Cubic Hf2PdGa from first principles

This crystal was derived from Hf2CuGa (Fm-3m) by replacing Cu by Pd.

How was it computed?
The geometry is from r2SCAN (our DFT code, 500 eV cutoff) under symmetry constraints. Values from PBEsol (our DFT code) follow a separate relaxation.

Computing times, on virtual CPUs of a shared AMD EPYC server
Method | k-points | One run
r2SCAN (our DFT code) | 11×11×11 | 26 s on 1 CPU
PBEsol (our DFT code) | 11×11×11 | 12 s on 1 CPU
r2SCAN+SOC (VASP) | 11×11×11 | not given
HSE06 (our DFT code) | 9×9×9 | 25 s on 6 CPUs
One run is the wall time to compute the 4-atom cell from scratch, at fixed geometry with those k-points, plus any analysis of its bands, orbitals and charges, which differs between methods.

A machine-learned potential finds that this structure, once disturbed, distorts and gains at least 49 meV per atom. The plasma energy is the unscreened one, from the bands' slopes on the Fermi surface, which was sampled on a fine grid of its own, and not on the k-mesh. It is not the plasmon's energy, which is shifted by transitions between bands. Among metals that have been measured, Drude fits to optical data mostly come within 10% of such values for simple and noble metals. They are up to about 40% lower for transition metals and their compounds, and lower still for strongly correlated ones. Spin-orbit coupling can matter with Hf: in tests on metals with 5d elements, it lowered the plasma energy by 5% typically and 17% at most. The product ρλ of resistivity and mean free path follows from the Fermi surface alone, which was sampled on a fine grid of its own, and not on the k-mesh. It assumes one mean free path λ for all electrons, and gives neither ρ nor λ by itself. The smaller it is, the less resistivity a thin film's or wire's surfaces add. As a guide to real films it is rough: among metals that have been measured, fits to resistivity against thickness match it for some, and are larger for most, at times tenfold. Spin-orbit coupling can matter with Hf: in tests on W and Pt, it raised ρλ by 10 to 25%.

Where are the atoms?
The crystal is cubic (Fm-3m). Its primitive cell in extended XYZ format, in Å:
4
Lattice="0 3.3176 3.3176 3.3176 0 3.3176 3.3176 3.3176 0" pbc="T T T"
Pd 0 0 0
Ga 3.318 3.318 3.318
Hf 1.659 1.659 1.659
Hf 4.976 4.976 4.976

What does the calculation predict?
Property | r2SCAN | PBEsol
Formation energy (eV/atom) | −0.458 | −0.463
Volume per atom (Å³) | 18.26 | 17.89
Drude plasma energy (mean over directions), in eV | 3.90 | 3.90
Resistivity times mean free path, ρλ (mean over directions), in 10⁻¹⁶ Ω m² | 9.3 | 9.0

It has no band gap in r2SCAN, and the states at the Fermi level are mainly Hf d. It has none in HSE06 either.

What is known of its stability?
At 0 K, PBEsol finds it unstable, with imaginary vibration at the zone centre (down to 30i cm⁻¹).